Crystal record: GeBiSbSe4 (R3m)

The starting structure is that of GeSb2Te4 (R3m), with half of the Sb replaced by Bi and Te replaced by Se in one ordered arrangement.

VASP relaxed the cell in rev-vdW-DF2, with PBE PAW potentials (Ge_d, Se, Sb, Bi_d), a 500 eV cutoff, Gaussian smearing of 0.02 eV.

Computing times, on virtual CPUs of a shared server
Method | k-points | One run
rev-vdW-DF2 (VASP) | 7×7×7 | 2.1 min on 6 CPUs
rSCAN (VASP) | 7×7×7 | 5.6 min on 2 CPUs
HSE06 (VASP) | 4×4×4 | 9.2 min on 2 CPUs
One run is the wall time to compute the 7-atom cell from scratch, at fixed geometry with those k-points, plus any analysis of its bands, orbitals and charges, which differs between methods.

Spin-orbit coupling is left out of the properties listed below, though the crystal holds Bi and Sb. A review of the runs doubts the band gap from HSE06 (VASP), as the step to a band edge, which was taken from another method's bands, may not hold here.

The crystal is trigonal (R3m). Its primitive cell in extended XYZ format, in Å:
7
Lattice="2.0304 3.5168 0 -2.0304 3.5168 0 0 -2.3445 13.0592" pbc="T T T"
Ge 0 2.345 9.212
Se 0 4.689 7.936
Se 0 0 5.369
Se 0 4.689 1.706
Se 0 0 11.34
Sb 0 4.689 12.929
Bi 0 2.345 3.745

Ge has 6 Se at 2.67 to 3.17 Å; Bi has 6 Se at 2.85 to 3.11 Å; Sb has 6 Se at 2.83 to 2.98 Å.

At 0 K, local-orbital LDA in the program CP2K finds no imaginary vibration at the zone centre.

Property | rev-vdW-DF2
Band gap (eV) | 0.24
Formation energy (eV/atom) | −0.286
Volume per atom (Å³) | 26.64